Crystal record: NaK2P (Fm-3m)

NaK2P was derived from RbK2P (Fm-3m) by replacing Rb by Na.

We optimised the atoms and lattice with plane-wave r2SCAN in our DFT code, keeping the symmetry. We then ran RPA@r2SCAN (VASP) on the result. For comparison we relaxed it with PBEsol (VASP) and the machine-learned potential PET-MAD-S 1.6.

Computing times, on virtual CPUs of a shared AMD EPYC server
Method | k-points | One run
r2SCAN (our DFT code) | 7×7×7 | 14 s on 1 CPU
PBEsol (VASP) | 7×7×7 | not given
r2SCAN+D3(BJ) (GPAW) | 7×7×7 | not given
HSE06 (our DFT code) | 4×4×4 | 22 s on 1 CPU
HSEsol (our DFT code) | 4×4×4 | 19 s on 1 CPU
RPA@r2SCAN (VASP) | n/a | not given
PET-MAD-S 1.6 | n/a | under 1 s on 1 CPU
One run is the wall time to compute the 4-atom cell from scratch, at fixed geometry with those k-points, plus any analysis of its bands, orbitals and charges, which differs between methods. The RPA's time for a cell covers about twenty starts of its program, on the primitive cell and several k-meshes, which count as one run.

A machine-learned potential finds that this structure, once disturbed, distorts and gains at least 114 meV per atom. The formation energy's elemental references include orthorhombic P. The RPA's numerical error is about 5 meV per atom in a crystal with a clear gap and 15 in one without, or at times three times that, so it doesn't resolve smaller differences.

The crystal is cubic (Fm-3m). Its primitive cell in POSCAR format:
NaK2P
1.0
0 3.891 3.891
3.891 0 3.891
3.891 3.891 0
P K Na
1 2 1
Direct
0.5 0.5 0.5
0.25 0.25 0.25
0.75 0.75 0.75
0 0 0

Property | r2SCAN | PBEsol | RPA@r2SCAN | PET-MAD-S 1.6
Band gap (eV) | 0.73 | 0.28 | n/a | n/a
Formation energy (eV/atom) | −0.218 | −0.108 | −0.203 | −0.222
Volume per atom (Å³) | 29.46 | 29.00 | n/a | 29.34
Harmonic-mean electron mass (m_e) | 0.141 | n/a | n/a | n/a
Highest TO phonon at Γ (cm⁻¹) | 166 | 161 | n/a | 166

In r2SCAN the gap is indirect; the valence edge is mainly P p; the conduction edge is mainly K s, Na s and P s.

At 0 K, r2SCAN finds a vibration that is very soft or unstable.